Relaxed structures: GaAlAsSb

In GaAlAsSb, one As atom in 8 was replaced by C, Si or P. All runs used one cell of 32 atoms, in which the atoms and the lattice relaxed.

GaAlAsSb (P-4m2), relaxed in r2SCAN:
{"group": "P-4m2", "cell": {"a": 4.191, "c": 11.79}, "sites": [["Al", "1b", 0.5, 0.5, 0], ["Al", "1c", 0.5, 0.5, 0.5], ["As", "2g", 0, 0.5, 0.1143], ["Ga", "2e", 0, 0, 0.2308], ["Sb", "2g", 0, 0.5, 0.6354]]}

GaAlAsSb (P-4m2), relaxed in PBEsol:
{"group": "P-4m2", "cell": {"a": 4.183, "c": 11.75}, "sites": [["Al", "1b", 0.5, 0.5, 0], ["Al", "1c", 0.5, 0.5, 0.5], ["As", "2g", 0, 0.5, 0.1145], ["Ga", "2e", 0, 0, 0.2308], ["Sb", "2g", 0, 0.5, 0.6355]]}

GaAlAsSb (P-4m2), relaxed in HSE06:
{"group": "P-4m2", "cell": {"a": 4.19, "c": 11.82}, "sites": [["Al", "1b", 0.5, 0.5, 0], ["Al", "1c", 0.5, 0.5, 0.5], ["As", "2g", 0, 0.5, 0.1145], ["Ga", "2e", 0, 0, 0.2313], ["Sb", "2g", 0, 0.5, 0.6349]]}

C substituting for As in GaAlAsSb (P-4m2), 1 in 8, relaxed in r2SCAN:
32
Lattice="0 8.2638 0 -8.201 0 0 4.1005 4.1319 11.7492" pbc="T T T"
Al -6.202 6.198 0.006
Al -1.999 6.198 0.006
Al -6.474 2.066 0.219
Al -1.727 2.066 0.219
As -4.101 2.066 1.271
C 0 2.066 1.282
As -4.101 6.198 1.348
As 0 6.198 1.417
Ga 0 3.775 2.441
Ga 0 8.621 2.441
Ga -4.101 4.087 2.686
Ga -4.101 8.309 2.686
Sb -6.228 4.078 4.221
Sb -1.973 4.078 4.221
Sb -6.228 8.317 4.221
Sb -1.973 8.317 4.221
Al -1.987 6.198 5.767
Al 1.987 6.198 5.767
Al -2.018 10.33 5.904
Al 2.018 10.33 5.904
Sb -4.101 6.198 7.359
Sb 0 6.198 7.484
Sb -4.101 10.33 7.474
Sb 0 10.33 7.599
Ga -4.101 4.155 9.039
Ga -4.101 8.241 9.039
Ga 0 4.188 9.159
Ga 0 8.207 9.159
As -2.098 4.191 10.481
As 2.098 4.191 10.481
As -2.098 8.205 10.481
As 2.098 8.205 10.481

C substituting for As in GaAlAsSb (P-4m2), 1 in 8, relaxed in PBEsol:
32
Lattice="0 8.2428 0 -8.1801 0 0 4.09 4.1214 11.7092" pbc="T T T"
Al -6.19 6.182 0.007
Al -1.991 6.182 0.007
Al -6.462 2.061 0.224
Al -1.718 2.061 0.224
As -4.09 2.061 1.251
C 0 2.061 1.285
As -4.09 6.182 1.348
As 0 6.182 1.431
Ga 0 3.763 2.427
Ga 0 8.601 2.427
Ga -4.09 4.072 2.676
Ga -4.09 8.293 2.676
Sb -6.219 4.064 4.201
Sb -1.961 4.064 4.201
Sb -6.219 8.3 4.201
Sb -1.961 8.3 4.201
Al -1.976 6.182 5.74
Al 1.976 6.182 5.74
Al -2.007 10.304 5.887
Al 2.007 10.304 5.887
Sb -4.09 6.182 7.324
Sb -4.09 10.304 7.449
Sb 0 6.182 7.461
Sb 0 10.304 7.588
Ga -4.09 4.149 9.004
Ga -4.09 8.216 9.004
Ga 0 4.182 9.134
Ga 0 8.183 9.134
As -2.094 4.185 10.448
As 2.094 4.185 10.448
As -2.094 8.179 10.448
As 2.094 8.179 10.448

C substituting for As in GaAlAsSb (P-4m2), 1 in 8, relaxed in HSE06:
32
Lattice="0 8.2607 0 -8.1879 0 0 4.0939 4.1303 11.7867" pbc="T T T"
Al -6.193 6.196 0.005
Al -1.995 6.196 0.005
Al -6.467 2.065 0.219
Al -1.721 2.065 0.219
As -4.094 2.065 1.277
C 0 2.065 1.29
As -4.094 6.196 1.356
As 0 6.196 1.425
Ga 0 3.773 2.445
Ga 0 8.618 2.445
Ga -4.094 4.085 2.697
Ga -4.094 8.306 2.697
Sb -6.224 4.075 4.244
Sb -1.964 4.075 4.244
Sb -6.224 8.316 4.244
Sb -1.964 8.316 4.244
Al -1.98 6.196 5.784
Al 1.98 6.196 5.784
Al -2.01 10.326 5.926
Al 2.01 10.326 5.926
Sb -4.094 6.196 7.375
Sb 0 6.196 7.507
Sb -4.094 10.326 7.488
Sb 0 10.326 7.624
Ga -4.094 4.153 9.062
Ga -4.094 8.238 9.062
Ga 0 4.187 9.186
Ga 0 8.204 9.186
As -2.095 4.191 10.513
As 2.095 4.191 10.513
As -2.095 8.2 10.513
As 2.095 8.2 10.513

Si substituting for As in GaAlAsSb (P-4m2), 1 in 8, relaxed in r2SCAN:
32
Lattice="0 8.3566 0 -8.3252 0 0 4.1626 4.1783 11.8912" pbc="T T T"
Al -6.274 2.089 0.019
Al -2.052 2.089 0.019
Al -6.256 6.267 0.009
Al -2.069 6.267 0.009
As -4.163 2.089 1.359
Si 0 2.089 1.359
As -4.163 6.267 1.365
As 0 6.267 1.394
Ga 0 4.11 2.675
Ga -4.163 4.172 2.738
Ga -4.163 8.362 2.738
Ga 0 8.425 2.675
Sb -6.259 4.195 4.338
Sb -2.066 4.195 4.338
Sb -6.259 8.34 4.338
Sb -2.066 8.34 4.338
Al -6.23 2.089 5.92
Al -2.095 2.089 5.92
Al -6.232 6.267 5.962
Al -2.093 6.267 5.962
Sb 0 10.446 7.522
Sb -4.163 6.267 7.589
Sb 0 6.267 7.564
Sb -4.163 10.446 7.561
Ga 0 4.159 9.145
Ga 0 8.376 9.145
Ga -4.163 4.17 9.174
Ga -4.163 8.365 9.174
As -2.067 4.173 10.532
As 2.067 4.173 10.532
As -2.067 8.361 10.532
As 2.067 8.361 10.532

Si substituting for As in GaAlAsSb (P-4m2), 1 in 8, relaxed in PBEsol:
32
Lattice="0 8.3381 0 -8.3039 0 0 4.152 4.1691 11.8567" pbc="T T T"
Al -6.257 2.085 0.019
Al -2.047 2.085 0.019
Al -6.241 6.254 0.009
Al -2.063 6.254 0.009
As -4.152 2.085 1.358
Si 0 2.085 1.355
As -4.152 6.254 1.364
As 0 6.254 1.398
Ga 0 4.101 2.666
Ga -4.152 4.164 2.73
Ga -4.152 8.344 2.73
Ga 0 8.406 2.666
Sb -6.245 4.187 4.322
Sb -2.059 4.187 4.322
Sb -6.245 8.32 4.322
Sb -2.059 8.32 4.322
Al -6.211 2.085 5.9
Al -2.092 2.085 5.9
Al -6.215 6.254 5.946
Al -2.089 6.254 5.946
Sb 0 6.254 7.545
Sb -4.152 10.423 7.543
Sb 0 10.423 7.496
Sb -4.152 6.254 7.573
Ga 0 4.147 9.116
Ga 0 8.36 9.116
Ga -4.152 4.16 9.151
Ga -4.152 8.347 9.151
As -2.06 4.165 10.5
As 2.06 4.165 10.5
As -2.06 8.342 10.5
As 2.06 8.342 10.5

Si substituting for As in GaAlAsSb (P-4m2), 1 in 8, relaxed in HSE06:
32
Lattice="0 8.3547 0 -8.3251 0 0 4.1625 4.1774 11.9231" pbc="T T T"
Al -6.275 2.089 0.021
Al -2.05 2.089 0.021
Al -6.256 6.266 0.006
Al -2.069 6.266 0.006
As -4.163 2.089 1.364
Si 0 2.089 1.365
As -4.163 6.266 1.368
As 0 6.266 1.397
Ga 0 4.113 2.687
Ga -4.163 4.172 2.747
Ga -4.163 8.36 2.747
Ga 0 8.419 2.687
Sb -6.258 4.196 4.357
Sb -2.067 4.196 4.357
Sb -6.258 8.336 4.357
Sb -2.067 8.336 4.357
Al -6.229 2.089 5.935
Al -2.096 2.089 5.935
Al -6.231 6.266 5.983
Al -2.094 6.266 5.983
Sb 0 10.443 7.536
Sb -4.163 6.266 7.605
Sb 0 6.266 7.578
Sb -4.163 10.443 7.577
Ga -4.163 4.17 9.194
Ga 0 4.159 9.166
Ga -4.163 8.362 9.194
Ga 0 8.373 9.166
As -2.068 4.173 10.557
As 2.068 4.173 10.557
As -2.068 8.359 10.557
As 2.068 8.359 10.557

P substituting for As in GaAlAsSb (P-4m2), 1 in 8, relaxed in r2SCAN:
32
Lattice="0 8.3623 0 -8.361 0 0 4.1805 4.1811 11.7629" pbc="T T T"
Al -6.319 2.091 0.036
Al -2.042 2.091 0.036
Al -6.277 6.272 -0.001
Al -2.084 6.272 -0.001
As -4.181 2.091 1.338
P 0 2.091 1.342
As -4.181 6.272 1.343
As 0 6.272 1.347
Ga 0 4.13 2.678
Ga -4.181 4.176 2.715
Ga -4.181 8.368 2.715
Ga 0 8.414 2.678
Sb -6.282 4.169 4.277
Sb -2.079 4.169 4.277
Sb -6.282 8.374 4.277
Sb -2.079 8.374 4.277
Al -2.076 6.272 5.861
Al 2.076 6.272 5.861
Al -2.084 10.453 5.89
Al 2.084 10.453 5.89
Sb -4.181 6.272 7.447
Sb 0 6.272 7.475
Sb -4.181 10.453 7.475
Sb 0 10.453 7.502
Ga -4.181 4.188 9.041
Ga -4.181 8.356 9.041
Ga 0 4.194 9.069
Ga 0 8.349 9.069
As -2.101 4.192 10.431
As 2.101 4.192 10.431
As -2.101 8.352 10.431
As 2.101 8.352 10.431

P substituting for As in GaAlAsSb (P-4m2), 1 in 8, relaxed in PBEsol:
32
Lattice="0 8.3465 0 -8.3457 0 0 4.1729 4.1732 11.7219" pbc="T T T"
Al -6.31 2.087 0.039
Al -2.036 2.087 0.039
Al -6.265 6.26 -0.001
Al -2.08 6.26 -0.001
As -4.173 2.087 1.334
P 0 2.087 1.341
As -4.173 6.26 1.341
As 0 6.26 1.345
Ga 0 4.12 2.665
Ga -4.173 4.167 2.705
Ga -4.173 8.352 2.705
Ga 0 8.4 2.665
Sb -6.272 4.16 4.259
Sb -2.074 4.16 4.259
Sb -6.272 8.359 4.259
Sb -2.074 8.359 4.259
Al -2.071 6.26 5.838
Al 2.071 6.26 5.838
Al -2.079 10.433 5.871
Al 2.079 10.433 5.871
Sb -4.173 6.26 7.419
Sb 0 6.26 7.451
Sb -4.173 10.433 7.45
Sb 0 10.433 7.481
Ga -4.173 4.181 9.009
Ga 0 4.188 9.04
Ga -4.173 8.339 9.009
Ga 0 8.332 9.04
As -2.098 4.185 10.393
As 2.098 4.185 10.393
As -2.098 8.335 10.393
As 2.098 8.335 10.393

P substituting for As in GaAlAsSb (P-4m2), 1 in 8, relaxed in HSE06:
32
Lattice="0 8.3601 0 -8.3589 0 0 4.1795 4.1801 11.7914" pbc="T T T"
Al -6.318 2.09 0.038
Al -2.041 2.09 0.038
Al -6.275 6.27 -0.001
Al -2.084 6.27 -0.001
As -4.179 2.09 1.345
P 0 2.09 1.348
As -4.179 6.27 1.35
As 0 6.27 1.353
Ga 0 4.128 2.688
Ga -4.179 4.175 2.727
Ga -4.179 8.365 2.727
Ga 0 8.412 2.688
Sb -6.281 4.168 4.293
Sb -2.078 4.168 4.293
Sb -6.281 8.372 4.293
Sb -2.078 8.372 4.293
Al -2.075 6.27 5.875
Al 2.075 6.27 5.875
Al -2.083 10.45 5.904
Al 2.083 10.45 5.904
Sb -4.179 6.27 7.459
Sb 0 6.27 7.488
Sb -4.179 10.45 7.487
Sb 0 10.45 7.515
Ga -4.179 4.187 9.058
Ga 0 4.194 9.086
Ga 0 8.346 9.086
Ga -4.179 8.353 9.058
As -2.101 4.191 10.454
As 2.101 4.191 10.454
As -2.101 8.349 10.454
As 2.101 8.349 10.454
